Relaxed structures: Zr3CN2

One point defect at a time was put into Zr3CN2: N interstitial; H interstitial. The perfect cell has 24 atoms. Its lattice was held, and the atoms relaxed.

A neutral N interstitial in Zr3CN2 (P-3m1), 24-atom cell, relaxed in PBEsol (VASP):
{"group": "P3m1", "cell": {"a": 6.51, "c": 7.942}, "sites": [["C", "1c", "2/3", "1/3", 0.9919], ["C", "3d", 0.1663, 0.3326, 0.9896], ["N", "1a", 0, 0, 0.3342], ["N", "1b", "1/3", "2/3", 0.657], ["N", "1c", "2/3", "1/3", 0.1706], ["N", "3d", 0.0269, 0.5134, 0.3425], ["N", "3d", 0.3402, 0.1701, 0.652], ["Zr", "1a", 0, 0, 0.8232], ["Zr", "1b", "1/3", "2/3", 0.1618], ["Zr", "1c", "2/3", "1/3", 0.4739], ["Zr", "3d", 0.0025, 0.5013, 0.8242], ["Zr", "3d", 0.1681, 0.3362, 0.4969], ["Zr", "3d", 0.3113, 0.1557, 0.1572]]}

A neutral H interstitial in Zr3CN2 (P-3m1), 24-atom cell, relaxed in PBEsol (VASP):
25
Lattice="3.2548 -5.6375 0 3.2548 5.6375 0 0 0 7.9419" pbc="T T T"
C 1.642 -2.814 0
C 3.272 0.009 0
C 1.64 2.828 0.003
H 0.949 -0.531 0.356
Zr 3.26 -1.866 1.319
Zr 4.893 0.95 1.329
Zr 1.677 1.003 1.362
Zr 3.239 3.709 1.362
N 3.27 -3.747 2.691
N 1.639 -0.93 2.693
N 4.894 -0.934 2.691
N 3.265 1.89 2.693
Zr 1.643 -2.82 3.966
Zr 0.018 0.007 3.968
Zr 3.278 0.012 3.966
Zr 1.636 2.831 3.993
N 3.273 -1.873 5.25
N 1.646 0.944 5.252
N 4.907 0.942 5.26
N 3.275 3.765 5.252
Zr 1.689 -0.958 6.548
Zr 3.28 -3.742 6.622
Zr 4.895 -0.945 6.622
Zr 3.277 1.883 6.629
C 3.24 -5.612 7.935
